Tetragonal Mg2Rh2Si from first principles

The starting structure is a calculated one from the Open Quantum Materials Database.

How was it computed?
Structure relaxed by r2SCAN in our DFT code. Also run on that structure: the hybrid HSE06 (our DFT code). Relaxed separately: PBEsol (our DFT code) and the machine-learned potential PET-OMat-S.

Computing times, on virtual CPUs of a shared AMD EPYC server
Method | k-points | One run
r2SCAN (our DFT code) | 5×5×7 | 32 s on 1 CPU
r2SCAN (VASP) | 5×5×7 | not given
PBEsol (our DFT code) | 5×5×7 | 18 s on 1 CPU
r2SCAN+SOC (our DFT code) | 5×5×7 | 1.9 min on 2 CPUs
OFR2 (VASP) | 5×5×7 | not given
HSE06 (our DFT code) | 5×5×7 | 45 s on 4 CPUs
PET-OMat-S | n/a | under 1 s on 1 CPU
One run is the wall time to compute the 10-atom cell from scratch, at fixed geometry with those k-points, plus any analysis of its bands, orbitals and charges, which differs between methods.

HSE06 tends to make a metal's bands too wide and its moments too large, so a GGA is often nearer to measurement. The density of states is a broadened average over interpolated bands, and can be 20% or more from the value at the Fermi level itself.

Where are the atoms?
data_Mg2Rh2Si
_symmetry_space_group_name_H-M 'P4/mbm'
_symmetry_Int_Tables_number 127
_cell_length_a 6.085
_cell_length_b 6.085
_cell_length_c 4.302
_cell_angle_alpha 90
_cell_angle_beta 90
_cell_angle_gamma 90
loop_
_atom_site_label
_atom_site_fract_x
_atom_site_fract_y
_atom_site_fract_z
Mg1 0.3353 0.1647 0
Si1 0 0 0.5
Rh1 0.1524 0.3476 0.5

What does the calculation predict?
Property | r2SCAN | HSE06 | PBEsol | PET-OMat-S
Formation energy (eV/atom) | −0.689 | n/a | −0.648 | −0.655
Volume per atom (Å³) | 15.93 | n/a | 15.81 | 16.27
Bulk modulus (GPa) | n/a | n/a | 129 | 116
Density of states at E_F (states/eV per atom) | 0.43 | 0.34 | 0.46 | n/a
Shear modulus (GPa) | n/a | n/a | 53 | 42
Debye temperature from elasticity (K) | n/a | n/a | 398 | 355
Highest phonon at Γ (cm⁻¹) | n/a | n/a | 427 | 408

It has no band gap in r2SCAN. It has none in HSE06 either.

What is known of its stability?
At 0 K, PBEsol finds no imaginary vibration at the zone centre.